Relaxed structures: AuInTe2

In AuInTe2, a fraction x of the Te atoms was replaced by Se. Every composition used one cell of 8 atoms with 4 of these sites, and the atoms and the lattice relaxed.

AuInTe2 (P1), relaxed in r2SCAN-L (VASP):
8
Lattice="-4.7083 -0.0418 -0.0553 -0.0918 7.4443 0.1724 -0.0073 1.5934 -7.4621" pbc="T T T"
Au -4.798 8.983 -7.326
Te -1.649 8.23 -5.329
Au -0.267 6.026 -5.215
Te -3.187 4.084 -5.141
In -4.716 2.127 -3.631
In -3.101 5.287 -2.578
Te -2.988 0.55 -1.923
Te -0.743 3.975 -1.411

AuInTe2 (P1), relaxed in LDA (SIESTA):
8
Lattice="-4.3808 0.0577 0.1478 -0.2487 7.3976 -0.0197 0.2733 1.7663 -6.9653" pbc="T T T"
Au 0.018 9.061 -6.886
Au -0.256 5.911 -5.081
Te -1.696 8.123 -5.087
Te -2.821 4.034 -4.969
In -4.301 2.349 -3.109
In -2.85 5.62 -2.578
Te -2.531 0.817 -1.461
Te -0.608 4.296 -1.258

Au2In2Te3Se (P1), relaxed in PBEsol (our DFT code):
8
Lattice="-4.3811 0.0108 0.0276 -0.1677 7.2786 -0.0621 0.1043 1.788 -7.1904" pbc="T T T"
Au -0.139 9.046 -7.215
Te -1.734 8.128 -5.372
Au -0.423 5.902 -5.273
Te -2.912 4.147 -5.084
In -4.339 2.25 -3.405
In -2.729 5.329 -2.542
Te -2.623 0.743 -1.634
Se -0.544 4.081 -1.503

Au2In2Te3Se (P1), relaxed in r2SCAN-L (VASP):
8
Lattice="-4.5449 -0.0279 -0.0459 -0.1092 7.383 0.0339 0.0013 1.7155 -7.4882" pbc="T T T"
Au -0.149 9.071 -7.405
Te -1.669 8.2 -5.466
Au -0.273 6.019 -5.321
Te -3.044 4.092 -5.206
In -0.045 2.243 -3.568
In -2.939 5.308 -2.661
Te -2.882 0.639 -1.86
Se -0.667 4.082 -1.65

Au2In2Te3Se (P1), relaxed in LDA (SIESTA):
8
Lattice="-4.3324 0.0902 0.1135 -0.2958 7.2334 -0.1337 0.2138 1.85 -6.9918" pbc="T T T"
Au -0.205 9.021 -7.038
Au -0.354 5.942 -5.365
Te -1.934 8.042 -5.283
Te -2.816 4.205 -4.939
In 0.033 2.26 -3.367
In -2.664 5.423 -2.416
Te -2.572 0.882 -1.469
Se -0.501 4.116 -1.397

AuInTeSe (P1), relaxed in PBEsol (our DFT code):
8
Lattice="-4.3855 -0.0275 -0.0216 -0.1085 7.1354 0.1976 0.0378 1.4904 -7.0233" pbc="T T T"
Au -0.205 8.509 -6.69
Te -2.913 3.933 -5.034
Au -0.322 5.814 -4.932
Se -1.64 7.862 -4.811
In -4.337 2.032 -3.398
In -2.783 5.059 -2.451
Te -2.696 0.52 -1.589
Se -0.598 3.824 -1.422

AuInTeSe (P1), relaxed in r2SCAN-L (VASP):
8
Lattice="-4.5124 -0.0604 -0.0806 -0.0554 7.2744 0.2561 -0.0431 1.4702 -7.2962" pbc="T T T"
Au -0.16 8.652 -6.889
Te -3.05 3.942 -5.15
Au -0.238 5.963 -5.012
Se -1.58 8.026 -4.96
In -4.536 2.023 -3.58
In -2.928 5.065 -2.548
Te -2.888 0.437 -1.812
Se -0.683 3.847 -1.536

AuInTeSe (P1), relaxed in LDA (SIESTA):
8
Lattice="-4.3278 0.0404 0.0666 -0.2209 7.0885 0.0681 0.1546 1.6041 -6.8465" pbc="T T T"
Au -0.181 8.533 -6.609
Au -0.322 5.823 -5.038
Te -2.831 3.979 -4.92
Se -1.789 7.815 -4.836
In 0.029 2.097 -3.301
In -2.706 5.181 -2.387
Te -2.592 0.694 -1.441
Se -0.547 3.927 -1.337

Au2In2TeSe3 (P1), relaxed in PBEsol (our DFT code):
8
Lattice="-4.3182 -0.0435 -0.0134 -0.0812 7.0036 0.1643 0.0604 1.4932 -7.0865" pbc="T T T"
Te -1.574 7.743 -5.167
Au -0.254 5.554 -4.94
Se -2.903 3.749 -4.732
In -0.073 2.041 -3.279
In -2.786 5.032 -2.444
Se -2.645 0.54 -1.861
Se -0.618 3.829 -1.34
Au -4.251 6.956 0.124

Au2In2TeSe3 (P1), relaxed in r2SCAN-L (VASP):
8
Lattice="-4.4481 -0.0637 -0.0878 -0.0481 7.0862 0.1549 -0.0522 1.5278 -7.3898" pbc="T T T"
Te -1.545 7.844 -5.397
Au -0.172 5.678 -5.129
Se -3.006 3.79 -4.871
In -0.125 2.077 -3.467
In -2.967 5.046 -2.554
Se -2.862 0.516 -2.067
Se -0.74 3.836 -1.496
Au -4.331 -0.02 -0.15

Au2In2TeSe3 (P1), relaxed in LDA (SIESTA):
8
Lattice="-4.2473 0.0402 0.102 -0.2157 7.0025 -0.0221 0.2159 1.6807 -6.8052" pbc="T T T"
Au -4.234 8.72 -6.72
Te -1.718 7.75 -5.084
Au -0.29 5.577 -4.938
Se -2.826 3.824 -4.675
In 0.004 2.136 -3.147
In -2.62 5.261 -2.459
Se -2.52 0.752 -1.57
Se -0.49 4.033 -1.297

AuInSe2 (P1), relaxed in PBEsol (our DFT code):
8
Lattice="-4.2979 -0.0665 -0.0481 -0.0452 6.909 0.2555 0.0083 1.3749 -6.864" pbc="T T T"
Au -4.257 8.171 -6.591
Se -1.487 7.588 -4.778
Se -2.917 3.627 -4.713
Au -0.198 5.538 -4.743
In -0.064 1.954 -3.21
In -2.793 4.893 -2.393
Se -2.681 0.446 -1.769
Se -0.65 3.704 -1.266

AuInSe2 (P1), relaxed in r2SCAN-L (VASP):
8
Lattice="-4.3874 -0.0848 -0.1206 -0.0134 7.0169 0.2533 -0.0985 1.41 -7.1566" pbc="T T T"
Au -4.388 1.32 -7.236
Se -1.457 7.735 -5.007
Se -3.001 3.685 -4.854
Au -0.157 5.669 -4.897
In -0.126 1.99 -3.378
In -2.945 4.923 -2.505
Se -2.843 0.421 -1.991
Se -0.761 3.723 -1.404

AuInSe2 (P1), relaxed in LDA (SIESTA):
8
Lattice="-4.2168 0.0058 0.0598 -0.1634 6.8847 0.1015 0.1537 1.5189 -6.6451" pbc="T T T"
Au -4.22 8.342 -6.387
Au -0.24 5.522 -4.786
Se -1.613 7.565 -4.738
Se -2.813 3.677 -4.64
In -0.01 2.014 -3.102
In -2.655 5.082 -2.389
Se -2.536 0.633 -1.525
Se -0.549 3.868 -1.222
